Relaxed structures: Pt5Cu3

In Pt5Cu3, a fraction x of the Pt atoms was replaced by Ag. Every composition used one cell of 8 atoms with 5 of these sites, and the atoms and the lattice relaxed.

Pt5Cu3 (R-3m), relaxed in PBEsol (GPAW):
{"group": "R-3m", "cell": {"a": 5.411, "c": 13.15}, "sites": [["Cu", "9e", 0, 0.5, 0], ["Pt", "3a", 0, 0, 0], ["Pt", "3b", 0, 0, 0.5], ["Pt", "9d", 0, 0.5, 0.5]]}

Pt5Cu3 (R-3m), relaxed in BEEF-vdW (VASP):
{"group": "R-3m", "cell": {"a": 5.519, "c": 13.413}, "sites": [["Cu", "9e", 0, 0.5, 0], ["Pt", "3a", 0, 0, 0], ["Pt", "3b", 0, 0, 0.5], ["Pt", "9d", 0, 0.5, 0.5]]}

Ag2Pt3Cu3 (R-3m), relaxed in PBEsol (GPAW):
{"group": "R-3m", "cell": {"a": 5.48, "c": 13.147}, "sites": [["Ag", "3a", 0, 0, 0], ["Ag", "3b", 0, 0, 0.5], ["Cu", "9e", 0, 0.5, 0], ["Pt", "9d", 0, 0.5, 0.5]]}

Ag2Pt3Cu3 (R-3m), relaxed in BEEF-vdW (VASP):
{"group": "R-3m", "cell": {"a": 5.613, "c": 13.478}, "sites": [["Ag", "3a", 0, 0, 0], ["Ag", "3b", 0, 0, 0.5], ["Cu", "9e", 0, 0.5, 0], ["Pt", "9d", 0, 0.5, 0.5]]}

Ag3Pt2Cu3 (C2/m), relaxed in PBEsol (GPAW):
{"group": "C2/m", "cell": {"a": 9.33, "b": 5.543, "c": 5.379, "beta": 123.8}, "sites": [["Ag", "2a", 0, 0, 0], ["Ag", "2c", 0, 0, 0.5], ["Ag", "2d", 0, 0.5, 0.5], ["Cu", "2b", 0, 0.5, 0], ["Cu", "4f", 0.25, 0.25, 0.5], ["Pt", "4e", 0.25, 0.25, 0]]}

Ag3Pt2Cu3 (C2/m), relaxed in BEEF-vdW (VASP):
{"group": "C2/m", "cell": {"a": 9.596, "b": 5.689, "c": 5.51, "beta": 123.59}, "sites": [["Ag", "2a", 0, 0, 0], ["Ag", "2c", 0, 0, 0.5], ["Ag", "2d", 0, 0.5, 0.5], ["Cu", "2b", 0, 0.5, 0], ["Cu", "4f", 0.25, 0.25, 0.5], ["Pt", "4e", 0.25, 0.25, 0]]}

Ag4PtCu3 (C2/m), relaxed in PBEsol (GPAW):
{"group": "C2/m", "cell": {"a": 9.326, "b": 5.544, "c": 5.497, "beta": 124.52}, "sites": [["Ag", "2a", 0, 0, 0], ["Ag", "2d", 0, 0.5, 0.5], ["Ag", "4e", 0.25, 0.25, 0], ["Cu", "2b", 0, 0.5, 0], ["Cu", "4f", 0.25, 0.25, 0.5], ["Pt", "2c", 0, 0, 0.5]]}

Ag4PtCu3 (C2/m), relaxed in BEEF-vdW (VASP):
{"group": "C2/m", "cell": {"a": 9.602, "b": 5.711, "c": 5.665, "beta": 124.53}, "sites": [["Ag", "2a", 0, 0, 0], ["Ag", "2d", 0, 0.5, 0.5], ["Ag", "4e", 0.25, 0.25, 0], ["Cu", "2b", 0, 0.5, 0], ["Cu", "4f", 0.25, 0.25, 0.5], ["Pt", "2c", 0, 0, 0.5]]}

Ag5Cu3 (R-3m), relaxed in PBEsol (GPAW):
{"group": "R-3m", "cell": {"a": 5.548, "c": 13.411}, "sites": [["Ag", "3a", 0, 0, 0], ["Ag", "3b", 0, 0, 0.5], ["Ag", "9d", 0, 0.5, 0.5], ["Cu", "9e", 0, 0.5, 0]]}

Ag5Cu3 (R-3m), relaxed in BEEF-vdW (VASP):
{"group": "R-3m", "cell": {"a": 5.729, "c": 13.857}, "sites": [["Ag", "3a", 0, 0, 0], ["Ag", "3b", 0, 0, 0.5], ["Ag", "9d", 0, 0.5, 0.5], ["Cu", "9e", 0, 0.5, 0]]}
